Orthorhombic Fe5Al3 from first principles

The starting structure is a calculated one from the Alexandria database (agm002133875).

How was it computed?
VASP relaxed the cell in PBEsol, with PBE PAW potentials (Al, Fe), a 450 eV cutoff, Gaussian smearing of 0.1 eV. That geometry also served for the hybrid HSE06 (our DFT code). A copy was also relaxed with the machine-learned potential PET-OMat-S.

Computing times, on virtual CPUs of a shared AMD EPYC server
Method | k-points | One run
PBEsol (VASP) | 8×8×9 | not given
r2SCAN (VASP) | 8×8×9 | not given
HSE06 (our DFT code) | 7×7×7 | 65 s on 8 CPUs
HISS (our DFT code) | 7×7×7 | 65 s on 8 CPUs
PET-OMat-S | n/a | under 1 s on 1 CPU
PBEsol+DMFT (w2dynamics) | 8×8×8 | not given
One run is the wall time to compute the 8-atom cell from scratch, at fixed geometry with those k-points, plus any analysis of its bands, orbitals and charges, which differs between methods. DMFT's k-points and times are for primitive cells, which can have fewer atoms, and one run covers its bands and all the iterations of its loop.

Optical values are for the mean permittivity over polarisations, from direct transitions, broadened by 0.1 eV or more, and lack excitons, local fields and phonons. They have a k-mesh of their own (12×12×14), which can leave them a few per cent off. Free electrons have Gaussian fillings of 0.2 eV here, and an assumed damping of 0.1 eV. In tests on known metals, the reflectance of orange or red light was typically 5 points off, but up to 30 in coloured ones such as copper and gold. HSE06 tends to make a metal's bands too wide and its moments too large, so a GGA is often nearer to measurement. Bulk Fe5Al3 was computed with parallel spins. At its relaxed geometry under PBEsol, the lower of two antiparallel starts ends within 15 meV per magnetic atom, so the true order is left open.

Where are the atoms?
The crystal is orthorhombic (Cmmm). Its primitive cell in POSCAR format:
Fe5Al3
1.0
0 -3.9851 -2.8102
0 3.9851 -2.8102
3.9759 0 0
Al Fe
3 5
Direct
0.5 0.5 0
0.7478 0.2522 0.5
0.2522 0.7478 0.5
0 0 0
0 0.5 0
0.5 0 0
0.2394 0.2394 0.5
0.7606 0.7606 0.5

What does the calculation predict?
Property | Method and value
Formation energy (eV/atom) | PBEsol gives −0.277, PET-OMat-S gives −0.248
Spin moment per atom (μB) | PBEsol gives 0.42, HSE06 gives 1.57
Volume per atom (Å³) | PBEsol gives 11.13, PET-OMat-S gives 11.62
Reflectance at 589 nm (%) | PBEsol gives 57.8
Refractive index at 589 nm | PBEsol gives 3.26

It has no band gap in PBEsol, and the states at the Fermi level are mainly Fe d. It has none in HSE06 or HISS either. Local-orbital LDA in the program CP2K has no result, as it didn't converge within the allowed steps. Dynamical mean-field theory (PBEsol+DMFT in w2dynamics; U = 6.6 eV and J = 0.82 eV on Fe d) describes the paramagnet at 600 K. Such results depend on U and J. The paramagnet is a metal whose carriers scatter off the localised d electrons of Fe, so no mass enhancement is given. It has unscreened d moments of up to 2.1 μB.

What is known of its stability?
At 0 K, LDA in our DFT code finds no imaginary vibration at the zone centre, though r2SCAN in the program VASP finds it unstable against strain.